Crystal record: BeMoO4 (F-43m)

BeMoO4 was modelled from BeSO4 (I-4) by replacing S by Mo.

Structure relaxed by PBEsol in the program VASP. Also run on that structure: the hybrid PBE0@PBE (GPAW). Relaxed separately: the machine-learned potential PET-OMat-S+D3(BJ) and LDA (GPAW).

Computing times, on virtual CPUs of a shared Intel Xeon server
Method | k-points | One run
PBEsol (VASP) | 7×7×7 | not given
LDA (GPAW) | 7×7×7 | 76 s on 2 CPUs
PBE0@PBE (GPAW) | 4×4×4 | 2.6 min on 2 CPUs
PET-OMat-S+D3(BJ) | n/a | under 1 s on 1 CPU
One run is the wall time to compute the 6-atom cell from scratch, at fixed geometry with those k-points, plus any analysis of its bands, orbitals and charges, which differs between methods.

Property | Method and value
Band gap (eV) | PBEsol gives 4.01, PBE0@PBE gives 6.51, LDA gives 4.20
Formation energy (eV/atom) | PBEsol gives −2.291, LDA gives −2.501
Volume per atom (Å³) | PBEsol gives 19.73, PET-OMat-S+D3(BJ) gives 19.77, LDA gives 19.03
Mean static permittivity | PBEsol gives 4.4
Bulk modulus (GPa) | PBEsol gives 85, PET-OMat-S+D3(BJ) gives 80
Harmonic-mean electron mass (m_e) | PBEsol gives 4.020, LDA gives 3.471
Mean electronic permittivity | PBEsol gives 2.60
Shear modulus (GPa) | PBEsol gives 27, PET-OMat-S+D3(BJ) gives 28
Debye temperature from elasticity (K) | PBEsol gives 420, PET-OMat-S+D3(BJ) gives 425

In PBEsol the gap is indirect; the valence edge is mainly O p; the conduction edge is mainly Mo d and O p. mBJ in the program VASP has no result, as it failed a test of convergence.

At 0 K, PBEsol finds no imaginary vibration at the zone centre.

The crystal is cubic (F-43m). Its primitive cell in fractional coordinates:
a, b, c = 5.511, 5.511, 5.511 Å; α, β, γ = 120°, 120°, 90°
Be 0.25 0.75 0.5
O 0.1303 0.8697 0.7394
O 0.1303 0.8697 0.2606
O 0.6091 0.8697 0.7394
O 0.1303 0.3909 0.2606
Mo 0 0 0

Be has 4 O at 1.62 Å; Mo has 4 O at 1.76 Å.